Relaxed structures: TiCuAl

In TiCuAl, every Cu atom was replaced by Ru, Ag or Ir. Each began in the structure of TiCuAl, and the atoms and the lattice relaxed within its symmetry.

TiCuAl (I4mm), relaxed in PBE (VASP):
{"group": "I4mm", "cell": {"a": 2.863, "c": 10.687}, "sites": [["Al", "2a", 0, 0, 0.6774], ["Cu", "2a", 0, 0, 0.3257], ["Ti", "2a", 0, 0, 0.9969]]}

TiRuAl (I4mm), spin-polarized, relaxed in PBE (VASP):
{"group": "I4mm", "cell": {"a": 3.121, "c": 9.166}, "sites": [["Al", "2a", 0, 0, 0.6766], ["Ru", "2a", 0, 0, 0.335], ["Ti", "2a", 0, 0, 0.9884]]}

TiAgAl (I4mm), relaxed in PBE (VASP):
{"group": "I4mm", "cell": {"a": 2.917, "c": 11.693}, "sites": [["Ag", "2a", 0, 0, 0.3269], ["Al", "2a", 0, 0, 0.6645], ["Ti", "2a", 0, 0, 0.0086]]}

TiAgAl (I4mm), relaxed in r2SCAN (our DFT code):
{"group": "I4mm", "cell": {"a": 2.895, "c": 11.635}, "sites": [["Ag", "2a", 0, 0, 0.3264], ["Al", "2a", 0, 0, 0.6653], ["Ti", "2a", 0, 0, 0.0083]]}

TiIrAl (I4mm), relaxed in PBE (VASP):
{"group": "I4mm", "cell": {"a": 2.959, "c": 10.361}, "sites": [["Al", "2a", 0, 0, 0.6781], ["Ir", "2a", 0, 0, 0.3306], ["Ti", "2a", 0, 0, 0.9913]]}

TiIrAl (I4mm), relaxed in r2SCAN (our DFT code):
{"group": "I4mm", "cell": {"a": 2.94, "c": 10.317}, "sites": [["Al", "2a", 0, 0, 0.6787], ["Ir", "2a", 0, 0, 0.3302], ["Ti", "2a", 0, 0, 0.9911]]}

TiAgAl (I4mm), held on the lattice of TiCuAl, relaxed in PBEsol (our DFT code):
{"group": "I4mm", "cell": {"a": 2.831, "c": 10.539}, "sites": [["Ag", "2a", 0, 0, 0.3256], ["Al", "2a", 0, 0, 0.6677], ["Ti", "2a", 0, 0, 0.0067]]}

TiAgAl (I4mm), held on the lattice of TiCuAl, relaxed in PBE (VASP):
{"group": "I4mm", "cell": {"a": 2.863, "c": 10.688}, "sites": [["Ag", "2a", 0, 0, 0.3255], ["Al", "2a", 0, 0, 0.6672], ["Ti", "2a", 0, 0, 0.0074]]}

TiAgAl (I4mm), held on the lattice of TiCuAl, relaxed in r2SCAN (our DFT code):
{"group": "I4mm", "cell": {"a": 2.848, "c": 10.56}, "sites": [["Ag", "2a", 0, 0, 0.3251], ["Al", "2a", 0, 0, 0.668], ["Ti", "2a", 0, 0, 0.0069]]}
